Relaxed structures: SnZrNb2S8

One point defect at a time was put into SnZrNb2S8: S vacancy (site 3 of 8); Nb vacancy (site 1 of 2); S-on-Sn antisite. The perfect cell has 48 atoms. Its lattice was held, and the atoms relaxed.

SnZrNb2S8 (P3m1), relaxed in r2SCAN+D3(BJ)-ATM:
{"group": "P3m1", "cell": {"a": 3.53, "c": 23.685}, "sites": [["Nb", "1a", 0, 0, 0.2527], ["Nb", "1a", 0, 0, 0.498], ["S", "1b", "1/3", "2/3", 0.066], ["S", "1b", "1/3", "2/3", 0.3143], ["S", "1b", "1/3", "2/3", 0.5596], ["S", "1b", "1/3", "2/3", 0.8105], ["S", "1c", "2/3", "1/3", 0.1912], ["S", "1c", "2/3", "1/3", 0.4365], ["S", "1c", "2/3", "1/3", 0.6832], ["S", "1c", "2/3", "1/3", 0.9387], ["Sn", "1a", 0, 0, 0.0023], ["Zr", "1a", 0, 0, 0.7469]]}

A neutral S vacancy (site 3 of 8) in SnZrNb2S8 (P3m1), 48-atom cell, relaxed in r2SCAN+D3(BJ):
{"group": "P3m1", "cell": {"a": 7.049, "c": 23.5}, "sites": [["Nb", "1b", "1/3", "2/3", 0.2527], ["Nb", "1b", "1/3", "2/3", 0.4997], ["Nb", "3d", 0.3333, 0.1667, 0.2527], ["Nb", "3d", 0.3337, 0.1669, 0.4982], ["S", "1a", 0, 0, 0.1907], ["S", "1a", 0, 0, 0.4362], ["S", "1a", 0, 0, 0.9374], ["S", "1c", "2/3", "1/3", 0.0658], ["S", "1c", "2/3", "1/3", 0.3149], ["S", "1c", "2/3", "1/3", 0.5601], ["S", "1c", "2/3", "1/3", 0.8123], ["S", "3d", 0.0001, 0.5001, 0.9374], ["S", "3d", 0.0015, 0.5008, 0.4366], ["S", "3d", 0.1655, 0.331, 0.5609], ["S", "3d", 0.1666, 0.3333, 0.0659], ["S", "3d", 0.1667, 0.3334, 0.8105], ["S", "3d", 0.1667, 0.3334, 0.3148], ["S", "3d", 0.5, 0.0001, 0.1906], ["S", "3d", 0.5014, 0.0028, 0.6826], ["Sn", "1b", "1/3", "2/3", 0.0017], ["Sn", "3d", 0.3333, 0.1666, 0.0017], ["Zr", "1b", "1/3", "2/3", 0.7477], ["Zr", "3d", 0.335, 0.1675, 0.7474]]}

A neutral S vacancy (site 3 of 8) in SnZrNb2S8 (P3m1), 48-atom cell, relaxed in rVV10:
{"group": "P3m1", "cell": {"a": 7.147, "c": 23.474}, "sites": [["Nb", "1b", "1/3", "2/3", 0.2522], ["Nb", "1b", "1/3", "2/3", 0.5003], ["Nb", "3d", 0.3333, 0.1667, 0.2523], ["Nb", "3d", 0.334, 0.167, 0.4984], ["S", "1a", 0, 0, 0.1894], ["S", "1a", 0, 0, 0.4356], ["S", "1a", 0, 0, 0.9356], ["S", "1c", "2/3", "1/3", 0.0673], ["S", "1c", "2/3", "1/3", 0.3153], ["S", "1c", "2/3", "1/3", 0.5612], ["S", "1c", "2/3", "1/3", 0.8132], ["S", "3d", 0.0001, 0.5001, 0.9356], ["S", "3d", 0.0017, 0.5009, 0.4361], ["S", "3d", 0.1653, 0.3306, 0.562], ["S", "3d", 0.1662, 0.3324, 0.8112], ["S", "3d", 0.1667, 0.3334, 0.0674], ["S", "3d", 0.1667, 0.3335, 0.3152], ["S", "3d", 0.5, 0.0001, 0.1894], ["S", "3d", 0.5017, 0.0034, 0.6822], ["Sn", "1b", "1/3", "2/3", 0.0016], ["Sn", "3d", 0.3332, 0.1666, 0.0015], ["Zr", "1b", "1/3", "2/3", 0.7471], ["Zr", "3d", 0.3376, 0.1688, 0.7482]]}

A neutral S vacancy (site 3 of 8) in SnZrNb2S8 (P3m1), 48-atom cell, relaxed in r2SCAN+D3(BJ)-ATM:
{"group": "P3m1", "cell": {"a": 7.06, "c": 23.685}, "sites": [["Nb", "1b", "1/3", "2/3", 0.2528], ["Nb", "1b", "1/3", "2/3", 0.4995], ["Nb", "3d", 0.3333, 0.1667, 0.4982], ["Nb", "3d", 0.3334, 0.1667, 0.2528], ["S", "1a", 0, 0, 0.1913], ["S", "1a", 0, 0, 0.4366], ["S", "1a", 0, 0, 0.9378], ["S", "1c", "2/3", "1/3", 0.0652], ["S", "1c", "2/3", "1/3", 0.3145], ["S", "1c", "2/3", "1/3", 0.5596], ["S", "1c", "2/3", "1/3", 0.8119], ["S", "3d", 0.0002, 0.5001, 0.9378], ["S", "3d", 0.0014, 0.5007, 0.4372], ["S", "3d", 0.1657, 0.3313, 0.5604], ["S", "3d", 0.1666, 0.3332, 0.0653], ["S", "3d", 0.1667, 0.3334, 0.3144], ["S", "3d", 0.1668, 0.3335, 0.81], ["S", "3d", 0.5, 0.0001, 0.1913], ["S", "3d", 0.5015, 0.0029, 0.6832], ["Sn", "1b", "1/3", "2/3", 0.0016], ["Sn", "3d", 0.3333, 0.1666, 0.0015], ["Zr", "1b", "1/3", "2/3", 0.7477], ["Zr", "3d", 0.3351, 0.1676, 0.7476]]}

A neutral Nb vacancy (site 1 of 2) in SnZrNb2S8 (P3m1), 48-atom cell, relaxed in r2SCAN+D3(BJ):
{"group": "P3", "cell": {"a": 7.049, "c": 23.5}, "sites": [["Nb", "1b", "1/3", "2/3", 0.2548], ["Nb", "3d", 0.3329, 0.1298, 0.497], ["Nb", "3d", 0.3352, 0.1675, 0.2547], ["S", "1a", 0, 0, 0.1928], ["S", "1a", 0, 0, 0.4353], ["S", "1a", 0, 0, 0.6815], ["S", "1a", 0, 0, 0.9384], ["S", "1c", "2/3", "1/3", 0.0669], ["S", "1c", "2/3", "1/3", 0.317], ["S", "1c", "2/3", "1/3", 0.5579], ["S", "1c", "2/3", "1/3", 0.8098], ["S", "3d", 0, 0.5, 0.9384], ["S", "3d", 0, 0.4998, 0.6813], ["S", "3d", 0.0001, 0.4999, 0.1924], ["S", "3d", 0.162, 0.326, 0.5564], ["S", "3d", 0.1664, 0.3336, 0.3166], ["S", "3d", 0.1667, 0.8333, 0.0669], ["S", "3d", 0.1667, 0.3336, 0.8097], ["S", "3d", 0.501, 0.0071, 0.4364], ["Sn", "1b", "1/3", "2/3", 0.0024], ["Sn", "3d", 0.3333, 0.1667, 0.0024], ["Zr", "1b", "1/3", "2/3", 0.7453], ["Zr", "3d", 0.3331, 0.1666, 0.7454]]}

A neutral Nb vacancy (site 1 of 2) in SnZrNb2S8 (P3m1), 48-atom cell, relaxed in rVV10:
{"group": "P3", "cell": {"a": 7.147, "c": 23.474}, "sites": [["Nb", "1b", "1/3", "2/3", 0.2541], ["Nb", "3d", 0.3328, 0.1257, 0.4973], ["Nb", "3d", 0.3355, 0.1675, 0.2537], ["S", "1a", 0, 0, 0.1912], ["S", "1a", 0, 0, 0.4353], ["S", "1a", 0, 0, 0.6815], ["S", "1a", 0, 0, 0.9366], ["S", "1c", "2/3", "1/3", 0.0684], ["S", "1c", "2/3", "1/3", 0.317], ["S", "1c", "2/3", "1/3", 0.5586], ["S", "1c", "2/3", "1/3", 0.811], ["S", "3d", 0, 0.5, 0.9366], ["S", "3d", 0.0002, 0.5, 0.1907], ["S", "3d", 0.1624, 0.3275, 0.5579], ["S", "3d", 0.1662, 0.3334, 0.3165], ["S", "3d", 0.1666, 0.8334, 0.0684], ["S", "3d", 0.1667, 0.3336, 0.8109], ["S", "3d", 0.4996, 0.0053, 0.4357], ["S", "3d", 0.4997, 0, 0.6814], ["Sn", "1b", "1/3", "2/3", 0.0023], ["Sn", "3d", 0.3333, 0.1667, 0.0023], ["Zr", "1b", "1/3", "2/3", 0.7459], ["Zr", "3d", 0.3331, 0.1666, 0.746]]}

A neutral Nb vacancy (site 1 of 2) in SnZrNb2S8 (P3m1), 48-atom cell, relaxed in r2SCAN+D3(BJ)-ATM:
{"group": "P3", "cell": {"a": 7.06, "c": 23.685}, "sites": [["Nb", "1b", "1/3", "2/3", 0.255], ["Nb", "3d", 0.3329, 0.129, 0.4969], ["Nb", "3d", 0.3348, 0.1673, 0.2548], ["S", "1a", 0, 0, 0.1934], ["S", "1a", 0, 0, 0.4359], ["S", "1a", 0, 0, 0.682], ["S", "1a", 0, 0, 0.9388], ["S", "1c", "2/3", "1/3", 0.0663], ["S", "1c", "2/3", "1/3", 0.3165], ["S", "1c", "2/3", "1/3", 0.5573], ["S", "1c", "2/3", "1/3", 0.8092], ["S", "3d", 0, 0.5, 0.9389], ["S", "3d", 0.0001, 0.5, 0.1931], ["S", "3d", 0.1619, 0.3256, 0.556], ["S", "3d", 0.1664, 0.3335, 0.3162], ["S", "3d", 0.1667, 0.8333, 0.0663], ["S", "3d", 0.1667, 0.3336, 0.8092], ["S", "3d", 0.4998, 0, 0.6818], ["S", "3d", 0.5012, 0.0072, 0.4368], ["Sn", "1b", "1/3", "2/3", 0.0024], ["Sn", "3d", 0.3333, 0.1667, 0.0024], ["Zr", "1b", "1/3", "2/3", 0.7453], ["Zr", "3d", 0.3331, 0.1666, 0.7453]]}

A neutral S-on-Sn antisite in SnZrNb2S8 (P3m1), 48-atom cell, relaxed in r2SCAN+D3(BJ):
{"group": "P3m1", "cell": {"a": 7.049, "c": 23.5}, "sites": [["Nb", "1a", 0, 0, 0.252], ["Nb", "1a", 0, 0, 0.498], ["Nb", "3d", 0, 0.5, 0.498], ["Nb", "3d", 0.0003, 0.5001, 0.2517], ["S", "1a", 0, 0, 0.0022], ["S", "1b", "1/3", "2/3", 0.066], ["S", "1b", "1/3", "2/3", 0.3139], ["S", "1b", "1/3", "2/3", 0.5601], ["S", "1b", "1/3", "2/3", 0.8124], ["S", "1c", "2/3", "1/3", 0.1893], ["S", "1c", "2/3", "1/3", 0.4359], ["S", "1c", "2/3", "1/3", 0.6837], ["S", "1c", "2/3", "1/3", 0.9387], ["S", "3d", 0.16, 0.32, 0.9398], ["S", "3d", 0.1666, 0.3332, 0.1898], ["S", "3d", 0.1667, 0.3333, 0.4359], ["S", "3d", 0.1669, 0.3338, 0.6836], ["S", "3d", 0.3198, 0.1599, 0.065], ["S", "3d", 0.333, 0.1665, 0.8119], ["S", "3d", 0.3334, 0.1667, 0.5601], ["S", "3d", 0.3336, 0.1668, 0.3139], ["Sn", "3d", 0.5, 0.0001, 0.0024], ["Zr", "1a", 0, 0, 0.7476], ["Zr", "3d", 0.5, 0.0001, 0.7479]]}

A neutral S-on-Sn antisite in SnZrNb2S8 (P3m1), 48-atom cell, relaxed in rVV10:
{"group": "P3m1", "cell": {"a": 7.147, "c": 23.474}, "sites": [["Nb", "1a", 0, 0, 0.2517], ["Nb", "1a", 0, 0, 0.4981], ["Nb", "3d", 0, 0.5, 0.4981], ["Nb", "3d", 0.0007, 0.5004, 0.2513], ["S", "1a", 0, 0, 0.0021], ["S", "1b", "1/3", "2/3", 0.0677], ["S", "1b", "1/3", "2/3", 0.3144], ["S", "1b", "1/3", "2/3", 0.561], ["S", "1b", "1/3", "2/3", 0.8135], ["S", "1c", "2/3", "1/3", 0.1881], ["S", "1c", "2/3", "1/3", 0.4351], ["S", "1c", "2/3", "1/3", 0.6835], ["S", "1c", "2/3", "1/3", 0.9371], ["S", "3d", 0.1602, 0.3204, 0.938], ["S", "3d", 0.1666, 0.3332, 0.1886], ["S", "3d", 0.1667, 0.3333, 0.4351], ["S", "3d", 0.167, 0.3339, 0.6833], ["S", "3d", 0.3202, 0.1601, 0.0667], ["S", "3d", 0.333, 0.1665, 0.8128], ["S", "3d", 0.3334, 0.1667, 0.561], ["S", "3d", 0.3337, 0.1669, 0.3143], ["Sn", "3d", 0.5001, 0.0001, 0.0024], ["Zr", "1a", 0, 0, 0.7479], ["Zr", "3d", 0.5001, 0.0001, 0.7483]]}

A neutral S-on-Sn antisite in SnZrNb2S8 (P3m1), 48-atom cell, relaxed in r2SCAN+D3(BJ)-ATM:
{"group": "P3m1", "cell": {"a": 7.06, "c": 23.685}, "sites": [["Nb", "1a", 0, 0, 0.252], ["Nb", "1a", 0, 0, 0.4981], ["Nb", "3d", 0.0004, 0.5002, 0.2518], ["Nb", "3d", 0.5, 0, 0.4981], ["S", "1a", 0, 0, 0.0021], ["S", "1b", "1/3", "2/3", 0.0654], ["S", "1b", "1/3", "2/3", 0.3135], ["S", "1b", "1/3", "2/3", 0.5596], ["S", "1b", "1/3", "2/3", 0.8119], ["S", "1c", "2/3", "1/3", 0.19], ["S", "1c", "2/3", "1/3", 0.4365], ["S", "1c", "2/3", "1/3", 0.6842], ["S", "1c", "2/3", "1/3", 0.9392], ["S", "3d", 0.16, 0.3201, 0.9402], ["S", "3d", 0.1666, 0.3332, 0.1904], ["S", "3d", 0.1667, 0.3333, 0.4365], ["S", "3d", 0.1669, 0.3338, 0.6841], ["S", "3d", 0.32, 0.16, 0.0644], ["S", "3d", 0.333, 0.1665, 0.8113], ["S", "3d", 0.3333, 0.1667, 0.5596], ["S", "3d", 0.3336, 0.1668, 0.3134], ["Sn", "3d", 0.5, 0.0001, 0.0023], ["Zr", "1a", 0, 0, 0.7476], ["Zr", "3d", 0.5, 0.0001, 0.7479]]}
